Computed properties of CoNi2Ge6 (Immm)

CoNi2Ge6 was built from CoNi2Si6 (Immm; itself made from NiSi2 by substitution) by replacing Si by Ge.

How was it computed?
PBEsol: plane-wave DFT (VASP), gave the structure
PET-OMat-S: machine-learned potential, relaxed for itself

Computing times, on virtual CPUs of a shared server
Method | k-points | One run
PBEsol (VASP) | 8×8×8 | 2.8 min on 4 CPUs
rSCAN (VASP) | 8×8×8 | 5.6 min on 4 CPUs
PET-OMat-S | n/a | under 1 s on 1 CPU
One run is the wall time to compute the 9-atom cell from scratch, at fixed geometry with those k-points, plus any analysis of its bands, orbitals and charges, which differs between methods.

The density of states is a broadened average over interpolated bands, and can be 20% or more from the value at the Fermi level itself. The properties listed below are for a state with no moment on Co or Ni.

Where are the atoms?
The crystal is orthorhombic (Immm). Its primitive cell in POSCAR format:
CoNi2Ge6
1.0
-3.992 0 0
0 5.6303 0
1.996 -2.8152 -5.9667
Ge Co Ni
6 1 2
Direct
0.8348 0.085 0.6695
0.5 0.2472 0
0.1652 0.4155 0.3305
0.8348 0.5845 0.6695
0.5 0.7528 0
0.1652 0.915 0.3305
0 0 0
0.3327 0.3327 0.6654
0.6673 0.6673 0.3346

What does the calculation predict?
Method | Formation energy (eV/atom) | Volume per atom (Å³) | Bulk modulus (GPa) | Density of states at E_F (states/eV per atom)
PBEsol | −0.235 | 14.90 | n/a | 0.36
PET-OMat-S | −0.169 | 15.35 | 120 | n/a

It has no band gap in PBEsol.

What is known of its stability?
At 0 K, PET-OMat-S finds no imaginary vibration in a supercell of 72 atoms.